Relaxed structures: TaNbN2

One point defect at a time was put into strained TaNbN2: N vacancy (next to 6 Nb); Ta vacancy; B interstitial. The perfect cell has 32 atoms. Its lattice was held, and the atoms relaxed.

TaNbN2 (P-3m1), under +1.2% of biaxial strain in the (0001) plane, relaxed in PBE (VASP):
{"group": "P-3m1", "cell": {"a": 3.011, "c": 11.137}, "sites": [["N", "1a", 0, 0, 0], ["N", "1b", 0, 0, 0.5], ["N", "2c", 0, 0, 0.2505], ["Nb", "2d", "1/3", "2/3", 0.8758], ["Ta", "2d", "1/3", "2/3", 0.3742]]}

A neutral N vacancy (next to 6 Nb) in TaNbN2 (P-3m1), under +1.2% of biaxial strain in the (0001) plane, 32-atom cell, relaxed in PBE (VASP):
{"group": "P-3m1", "cell": {"a": 6.022, "c": 11.137}, "sites": [["N", "1b", 0, 0, 0.5], ["N", "2c", 0, 0, 0.2472], ["N", "3e", 0, 0.5, 0], ["N", "3f", 0, 0.5, 0.5], ["N", "6i", 0.0044, 0.5022, 0.2511], ["Nb", "2d", "1/3", "2/3", 0.1229], ["Nb", "6i", 0.1684, 0.3369, 0.8789], ["Ta", "2d", "1/3", "2/3", 0.6281], ["Ta", "6i", 0.1668, 0.3336, 0.3732]]}

A neutral Ta vacancy in TaNbN2 (P-3m1), under +1.2% of biaxial strain in the (0001) plane, 32-atom cell, relaxed in PBE (VASP):
{"group": "P3m1", "cell": {"a": 6.022, "c": 11.137}, "sites": [["N", "1c", "2/3", "1/3", 0.2542], ["N", "1c", "2/3", "1/3", 0.5047], ["N", "1c", "2/3", "1/3", 0.7443], ["N", "1c", "2/3", "1/3", 0.9965], ["N", "3d", 0.1643, 0.3285, 0.2522], ["N", "3d", 0.1645, 0.3289, 0.9985], ["N", "3d", 0.1731, 0.3462, 0.5], ["N", "3d", 0.1733, 0.3466, 0.7495], ["Nb", "1a", 0, 0, 0.1243], ["Nb", "1b", "1/3", "2/3", 0.8757], ["Nb", "3d", 0.3312, 0.1656, 0.8689], ["Nb", "3d", 0.5003, 0.0006, 0.1243], ["Ta", "1b", "1/3", "2/3", 0.3742], ["Ta", "3d", 0.0156, 0.5078, 0.6256], ["Ta", "3d", 0.3309, 0.1655, 0.3811]]}

A neutral B interstitial in TaNbN2 (P-3m1), under +1.2% of biaxial strain in the (0001) plane, 32-atom cell, relaxed in PBE (VASP):
33
Lattice="3.0109 5.215 0 -6.0217 0 0 0 0 11.1374" pbc="T T T"
N -4.465 2.573 0.007
N -1.485 2.595 0.012
N -2.955 5.188 0.007
N 0.018 5.205 0.005
Nb -2.943 1.697 1.369
Nb 0.069 1.698 1.36
Nb -1.436 4.307 1.369
Nb 1.574 4.306 1.364
N -4.404 2.544 2.767
N -1.411 2.553 2.757
N -2.9 5.15 2.767
N 0.095 5.16 2.751
Ta -4.393 0.798 4.139
Ta -1.368 0.799 4.11
Ta 0.129 3.393 4.11
Ta -2.885 3.404 4.153
N 0.228 5.083 5.425
N -4.382 2.533 5.535
N -1.345 2.515 5.479
N -2.879 5.136 5.535
Ta -2.812 1.466 6.84
Ta -1.17 4.309 6.84
Ta 0.122 1.668 6.976
Ta 1.678 4.246 7.021
N -2.653 3.27 7.639
B -1.511 2.611 8.305
N 0.092 5.162 8.306
N -0.04 0.172 8.461
N 1.337 2.556 8.461
Nb -3.062 3.506 9.744
Nb -4.501 0.86 9.754
Nb -1.509 0.887 9.761
Nb -0.018 3.471 9.761
